Relaxed structures: Au3GaSn

Films of Au3GaSn were cut with (001), (010) or (100) faces. Each has the bulk's composition, and bare surfaces. Indices refer to the conventional cell of the ordered crystal (P21/m). The in-plane lattice was held at the bulk's, and all atoms relaxed.

Au3GaSn (P21/m), relaxed in PBEsol:
{"group": "P2_1/m", "cell": {"a": 5.471, "b": 4.205, "c": 8.578, "beta": 93.48}, "sites": [["Au", "2e", 0.0731, 0.75, 0.2017], ["Au", "2e", 0.1722, 0.75, 0.5438], ["Au", "2e", 0.3194, 0.25, 0.0265], ["Ga", "2e", 0.2165, 0.75, 0.8522], ["Sn", "2e", 0.3441, 0.25, 0.3574]]}

The (001) surface of Au3GaSn (P21/m), 8.6 Å film, relaxed in r2SCAN:
10
Lattice="5.5163 0 0 0 4.1803 0 0 0 20.8119" pbc="T T F"
Sn 3.272 3.135 6.735
Au 0.668 3.135 7.356
Au 4.4 1.045 8.075
Ga 1.467 3.135 9.73
Au 4.036 3.135 9.988
Au 0.431 1.045 10.824
Ga 2.999 1.045 11.082
Au 0.067 3.135 12.737
Au 3.798 1.045 13.456
Sn 1.195 1.045 14.077

The (001) surface of Au3GaSn (P21/m), 8.6 Å film, relaxed in PBEsol:
10
Lattice="5.4707 0 0 0 4.206 0 0 0 20.8119" pbc="T T F"
Sn 3.48 3.154 7.002
Au 0.857 3.154 7.275
Au 4.723 1.051 8.183
Ga 1.434 3.154 9.74
Au 3.993 3.154 10.01
Au 0.436 1.051 10.802
Ga 2.996 1.051 11.072
Au 5.178 3.154 12.629
Au 3.573 1.051 13.537
Sn 0.95 1.051 13.81

The (010) surface of Au3GaSn (P21/m), 8.4 Å film, relaxed in r2SCAN:
20
Lattice="8.8134 -0.0875 0 -0.3967 5.5024 0 0 0 19.3065" pbc="T T F"
Sn 3.243 1.786 6.121
Au 3.404 4.576 6.342
Ga 0.845 4.518 6.637
Au 7.173 5.253 6.641
Au 0.672 1.887 6.948
Sn 5.299 3.81 8.184
Ga 7.191 1.502 8.454
Au 4.603 1.183 8.59
Au 8.357 3.782 8.835
Au 2.078 0.155 8.919
Au 6.339 5.26 10.387
Au 0.06 1.633 10.472
Au 3.814 4.232 10.716
Ga 1.225 3.913 10.852
Sn 3.118 1.605 11.122
Au 7.744 3.528 12.359
Au 1.244 0.162 12.666
Ga 7.571 0.897 12.67
Au 5.013 0.839 12.965
Sn 5.173 3.629 13.186

The (010) surface of Au3GaSn (P21/m), 8.4 Å film, relaxed in PBEsol:
20
Lattice="8.5778 0.0015 0 -0.331 5.4607 0 0 0 19.3065" pbc="T T F"
Sn 3.192 1.868 6.146
Au 3.476 4.636 6.378
Ga 0.88 4.439 6.571
Au 6.924 5.211 6.59
Au 0.584 1.813 6.848
Sn 5.209 3.752 8.316
Ga 7.096 1.444 8.485
Au 4.52 1.116 8.58
Au 1.966 0.173 8.832
Au 8.125 3.798 8.773
Au 0.122 1.664 10.534
Au 6.281 5.29 10.475
Au 3.727 4.347 10.726
Ga 1.151 4.018 10.821
Sn 3.038 1.71 10.991
Au 7.663 3.649 12.459
Au 1.323 0.251 12.716
Ga 7.367 1.024 12.735
Au 4.771 0.826 12.928
Sn 5.054 3.594 13.16

The (100) surface of Au3GaSn (P21/m), 10.9 Å film, relaxed in r2SCAN:
20
Lattice="4.1803 0 0 0 8.8134 0 0 0 22.2196" pbc="T T F"
Sn 3.135 5.178 6.396
Ga 1.045 0.716 6.937
Au 1.045 3.431 7.109
Au 3.135 7.969 7.109
Au 3.135 1.794 8.319
Au 1.045 6.368 8.276
Au 3.135 4.657 9.328
Au 1.045 0.1 9.761
Ga 3.135 7.284 9.86
Sn 1.045 2.897 10.071
Sn 3.135 4.894 12.149
Ga 1.045 0.507 12.36
Au 3.135 7.69 12.458
Au 1.045 3.134 12.891
Au 3.135 1.422 13.944
Au 1.045 5.996 13.9
Au 3.135 4.359 15.111
Au 1.045 8.635 15.11
Ga 3.135 7.074 15.283
Sn 1.045 2.613 15.823

The (100) surface of Au3GaSn (P21/m), 10.9 Å film, relaxed in PBEsol:
20
Lattice="4.206 0 0 0 8.5778 0 0 0 22.2196" pbc="T T F"
Sn 3.154 4.988 6.374
Ga 1.051 0.658 6.994
Au 1.051 3.325 7.192
Au 3.154 7.718 7.153
Au 1.051 6.155 8.252
Au 3.154 1.715 8.379
Au 3.154 4.503 9.29
Au 1.051 0.072 9.767
Ga 3.154 7.089 9.862
Sn 1.051 2.834 10.126
Sn 3.154 4.748 12.093
Ga 1.051 0.493 12.358
Au 3.154 7.51 12.453
Au 1.051 3.079 12.93
Au 1.051 5.867 13.841
Au 3.154 1.427 13.968
Au 3.154 4.257 15.027
Au 1.051 8.442 15.066
Ga 3.154 6.924 15.225
Sn 1.051 2.594 15.845
